Relaxed structures: LiBeAs

Films of LiBeAs with (001) faces were cut to different thicknesses. Each has the bulk's composition, and bare surfaces. The in-plane lattice was held at the bulk's, and all atoms relaxed.

The (001) surface of LiBeAs (P4/nmm), 6.1 Å film, relaxed in LDA (GPAW):
6
Lattice="3.6856 0 0 0 3.6856 0 0 0 17.2045" pbc="T T F"
Li 0 1.843 6.637
As 1.843 0 7.198
Be 0 0 8.602
Be 1.843 1.843 8.602
As 0 1.843 10.007
Li 1.843 0 10.567

The (001) surface of LiBeAs (P4/nmm), 12.1 Å film, relaxed in LDA (GPAW):
12
Lattice="3.6856 0 0 0 3.6856 0 0 0 23.2738" pbc="T T F"
Li 0 1.843 6.622
As 1.843 0 7.196
Be 0 0 8.603
Be 1.843 1.843 8.603
As 0 1.843 9.975
Li 1.843 0 10.699
Li 0 1.843 12.575
As 1.843 0 13.299
Be 0 0 14.671
Be 1.843 1.843 14.671
As 0 1.843 16.077
Li 1.843 0 16.652

The (001) surface of LiBeAs (P4/nmm), 18.2 Å film, relaxed in LDA (GPAW):
18
Lattice="3.6856 0 0 0 3.6856 0 0 0 29.3431" pbc="T T F"
Li 0 1.843 6.613
As 1.843 0 7.188
Be 0 0 8.594
Be 1.843 1.843 8.594
As 0 1.843 9.966
Li 1.843 0 10.694
Li 0 1.843 12.562
As 1.843 0 13.298
Be 0 0 14.672
Be 1.843 1.843 14.672
As 0 1.843 16.045
Li 1.843 0 16.781
Li 0 1.843 18.649
As 1.843 0 19.377
Be 0 0 20.749
Be 1.843 1.843 20.749
As 0 1.843 22.155
Li 1.843 0 22.73
